Relaxed structures: YZn2Ga2

Hydrostatic pressure was applied to YZn2Ga2. The atoms and the lattice relaxed at each pressure.

YZn2Ga2 (I4/mmm), relaxed in r2SCAN (our DFT code):
{"group": "I4/mmm", "cell": {"a": 4.096, "c": 10.69}, "sites": [["Ga", "4d", 0, 0.5, 0.25], ["Y", "2a", 0, 0, 0], ["Zn", "4e", 0, 0, 0.3896]]}

YZn2Ga2 (I4/mmm), relaxed in vdW-DF3-opt2 (Quantum ESPRESSO):
{"group": "I4/mmm", "cell": {"a": 4.091, "c": 10.648}, "sites": [["Ga", "4d", 0, 0.5, 0.25], ["Y", "2a", 0, 0, 0], ["Zn", "4e", 0, 0, 0.3899]]}

YZn2Ga2 (I4/mmm), relaxed in AM05 (VASP):
{"group": "I4/mmm", "cell": {"a": 4.064, "c": 10.64}, "sites": [["Ga", "4d", 0, 0.5, 0.25], ["Y", "2a", 0, 0, 0], ["Zn", "4e", 0, 0, 0.3899]]}

YZn2Ga2 (I4/mmm), relaxed in r2SCAN+SOC (our DFT code):
{"group": "I4/mmm", "cell": {"a": 4.093, "c": 10.701}, "sites": [["Ga", "4d", 0, 0.5, 0.25], ["Y", "2a", 0, 0, 0], ["Zn", "4e", 0, 0, 0.3896]]}

YZn2Ga2 (I4/mmm), relaxed in LDA (SIESTA):
{"group": "I4/mmm", "cell": {"a": 3.991, "c": 10.638}, "sites": [["Ga", "4d", 0, 0.5, 0.25], ["Y", "2a", 0, 0, 0], ["Zn", "4e", 0, 0, 0.3912]]}

YZn2Ga2 (I4/mmm), at 1.5 GPa, relaxed in r2SCAN (our DFT code):
{"group": "I4/mmm", "cell": {"a": 4.07, "c": 10.645}, "sites": [["Ga", "4d", 0, 0.5, 0.25], ["Y", "2a", 0, 0, 0], ["Zn", "4e", 0, 0, 0.3897]]}

YZn2Ga2 (I4/mmm), at 1.5 GPa, relaxed in PBEsol (our DFT code):
{"group": "I4/mmm", "cell": {"a": 4.042, "c": 10.581}, "sites": [["Ga", "4d", 0, 0.5, 0.25], ["Y", "2a", 0, 0, 0], ["Zn", "4e", 0, 0, 0.3899]]}

YZn2Ga2 (I4/mmm), at 1.5 GPa, relaxed in vdW-DF3-opt2 (Quantum ESPRESSO):
{"group": "I4/mmm", "cell": {"a": 4.065, "c": 10.601}, "sites": [["Ga", "4d", 0, 0.5, 0.25], ["Y", "2a", 0, 0, 0], ["Zn", "4e", 0, 0, 0.39]]}

YZn2Ga2 (I4/mmm), at 1.5 GPa, relaxed in AM05 (VASP):
{"group": "I4/mmm", "cell": {"a": 4.039, "c": 10.596}, "sites": [["Ga", "4d", 0, 0.5, 0.25], ["Y", "2a", 0, 0, 0], ["Zn", "4e", 0, 0, 0.39]]}

YZn2Ga2 (I4/mmm), at 1.5 GPa, relaxed in r2SCAN+SOC (our DFT code):
{"group": "I4/mmm", "cell": {"a": 4.067, "c": 10.658}, "sites": [["Ga", "4d", 0, 0.5, 0.25], ["Y", "2a", 0, 0, 0], ["Zn", "4e", 0, 0, 0.3898]]}

YZn2Ga2 (I4/mmm), at 1.5 GPa, relaxed in HSE06 (our DFT code):
{"group": "I4/mmm", "cell": {"a": 4.067, "c": 10.867}, "sites": [["Ga", "4d", 0, 0.5, 0.25], ["Y", "2a", 0, 0, 0], ["Zn", "4e", 0, 0, 0.3911]]}

YZn2Ga2 (I4/mmm), at 3 GPa, relaxed in r2SCAN (our DFT code):
{"group": "I4/mmm", "cell": {"a": 4.045, "c": 10.607}, "sites": [["Ga", "4d", 0, 0.5, 0.25], ["Y", "2a", 0, 0, 0], ["Zn", "4e", 0, 0, 0.3898]]}

YZn2Ga2 (I4/mmm), at 3 GPa, relaxed in PBEsol (our DFT code):
{"group": "I4/mmm", "cell": {"a": 4.018, "c": 10.54}, "sites": [["Ga", "4d", 0, 0.5, 0.25], ["Y", "2a", 0, 0, 0], ["Zn", "4e", 0, 0, 0.39]]}

YZn2Ga2 (I4/mmm), at 3 GPa, relaxed in vdW-DF3-opt2 (Quantum ESPRESSO):
{"group": "I4/mmm", "cell": {"a": 4.04, "c": 10.557}, "sites": [["Ga", "4d", 0, 0.5, 0.25], ["Y", "2a", 0, 0, 0], ["Zn", "4e", 0, 0, 0.39]]}

YZn2Ga2 (I4/mmm), at 3 GPa, relaxed in AM05 (VASP):
{"group": "I4/mmm", "cell": {"a": 4.014, "c": 10.559}, "sites": [["Ga", "4d", 0, 0.5, 0.25], ["Y", "2a", 0, 0, 0], ["Zn", "4e", 0, 0, 0.3902]]}

YZn2Ga2 (I4/mmm), at 3 GPa, relaxed in r2SCAN+SOC (our DFT code):
{"group": "I4/mmm", "cell": {"a": 4.041, "c": 10.622}, "sites": [["Ga", "4d", 0, 0.5, 0.25], ["Y", "2a", 0, 0, 0], ["Zn", "4e", 0, 0, 0.3899]]}

YZn2Ga2 (I4/mmm), at 3 GPa, relaxed in HSE06 (our DFT code):
{"group": "I4/mmm", "cell": {"a": 4.042, "c": 10.819}, "sites": [["Ga", "4d", 0, 0.5, 0.25], ["Y", "2a", 0, 0, 0], ["Zn", "4e", 0, 0, 0.3912]]}

YZn2Ga2 (I4/mmm), at 4.5 GPa, relaxed in r2SCAN (our DFT code):
{"group": "I4/mmm", "cell": {"a": 4.021, "c": 10.579}, "sites": [["Ga", "4d", 0, 0.5, 0.25], ["Y", "2a", 0, 0, 0], ["Zn", "4e", 0, 0, 0.39]]}

YZn2Ga2 (I4/mmm), at 4.5 GPa, relaxed in PBEsol (our DFT code):
{"group": "I4/mmm", "cell": {"a": 3.994, "c": 10.509}, "sites": [["Ga", "4d", 0, 0.5, 0.25], ["Y", "2a", 0, 0, 0], ["Zn", "4e", 0, 0, 0.3902]]}

YZn2Ga2 (I4/mmm), at 4.5 GPa, relaxed in vdW-DF3-opt2 (Quantum ESPRESSO):
{"group": "I4/mmm", "cell": {"a": 4.018, "c": 10.517}, "sites": [["Ga", "4d", 0, 0.5, 0.25], ["Y", "2a", 0, 0, 0], ["Zn", "4e", 0, 0, 0.3901]]}

YZn2Ga2 (I4/mmm), at 4.5 GPa, relaxed in AM05 (VASP):
{"group": "I4/mmm", "cell": {"a": 3.99, "c": 10.529}, "sites": [["Ga", "4d", 0, 0.5, 0.25], ["Y", "2a", 0, 0, 0], ["Zn", "4e", 0, 0, 0.3903]]}

YZn2Ga2 (I4/mmm), at 4.5 GPa, relaxed in r2SCAN+SOC (our DFT code):
{"group": "I4/mmm", "cell": {"a": 4.018, "c": 10.589}, "sites": [["Ga", "4d", 0, 0.5, 0.25], ["Y", "2a", 0, 0, 0], ["Zn", "4e", 0, 0, 0.3901]]}

YZn2Ga2 (I4/mmm), at 4.5 GPa, relaxed in HSE06 (our DFT code):
{"group": "I4/mmm", "cell": {"a": 4.019, "c": 10.775}, "sites": [["Ga", "4d", 0, 0.5, 0.25], ["Y", "2a", 0, 0, 0], ["Zn", "4e", 0, 0, 0.3912]]}

YZn2Ga2 (I4/mmm), at 4.5 GPa, relaxed in LDA (SIESTA):
{"group": "I4/mmm", "cell": {"a": 3.925, "c": 10.547}, "sites": [["Ga", "4d", 0, 0.5, 0.25], ["Y", "2a", 0, 0, 0], ["Zn", "4e", 0, 0, 0.3915]]}
